Relaxed structures: VC

In VC, one V atom in 16 was replaced by Nb, Mo or Ta. All runs used one cell of 32 atoms, in which the atoms and the lattice relaxed.

Nb substituting for V in VC (Fm-3m), 1 in 16, relaxed in r2SCAN (VASP):
{"group": "Im-3m", "cell": {"a": 8.349}, "sites": [["C", "8c", 0.25, 0.25, 0.25], ["C", "12d", 0, 0.25, 0.5], ["C", "12e", 0, 0, 0.2564], ["Nb", "2a", 0, 0, 0], ["V", "6b", 0, 0, 0.5], ["V", "24h", 0, 0.2536, 0.2536]]}

Nb substituting for V in VC (Fm-3m), 1 in 16, relaxed in PBEsol (GPAW):
{"group": "Im-3m", "cell": {"a": 8.307}, "sites": [["C", "8c", 0.25, 0.25, 0.25], ["C", "12d", 0, 0.25, 0.5], ["C", "12e", 0, 0, 0.2561], ["Nb", "2a", 0, 0, 0], ["V", "6b", 0, 0, 0.5], ["V", "24h", 0, 0.253, 0.253]]}

Mo substituting for V in VC (Fm-3m), 1 in 16, relaxed in r2SCAN (VASP):
{"group": "Im-3m", "cell": {"a": 8.329}, "sites": [["C", "8c", 0.25, 0.25, 0.25], ["C", "12d", 0, 0.25, 0.5], ["C", "12e", 0, 0, 0.2548], ["Mo", "2a", 0, 0, 0], ["V", "6b", 0, 0, 0.5], ["V", "24h", 0, 0.2525, 0.2525]]}

Mo substituting for V in VC (Fm-3m), 1 in 16, relaxed in PBEsol (GPAW):
{"group": "Im-3m", "cell": {"a": 8.288}, "sites": [["C", "8c", 0.25, 0.25, 0.25], ["C", "12d", 0, 0.25, 0.5], ["C", "12e", 0, 0, 0.2545], ["Mo", "2a", 0, 0, 0], ["V", "6b", 0, 0, 0.5], ["V", "24h", 0, 0.2522, 0.2522]]}

Ta substituting for V in VC (Fm-3m), 1 in 16, relaxed in r2SCAN (VASP):
{"group": "Im-3m", "cell": {"a": 8.349}, "sites": [["C", "8c", 0.25, 0.25, 0.25], ["C", "12d", 0, 0.25, 0.5], ["C", "12e", 0, 0, 0.2558], ["Ta", "2a", 0, 0, 0], ["V", "6b", 0, 0, 0.5], ["V", "24h", 0, 0.2539, 0.2539]]}

Ta substituting for V in VC (Fm-3m), 1 in 16, relaxed in PBEsol (GPAW):
{"group": "Im-3m", "cell": {"a": 8.309}, "sites": [["C", "8c", 0.25, 0.25, 0.25], ["C", "12d", 0, 0.25, 0.5], ["C", "12e", 0, 0, 0.256], ["Ta", "2a", 0, 0, 0], ["V", "6b", 0, 0, 0.5], ["V", "24h", 0, 0.2533, 0.2533]]}
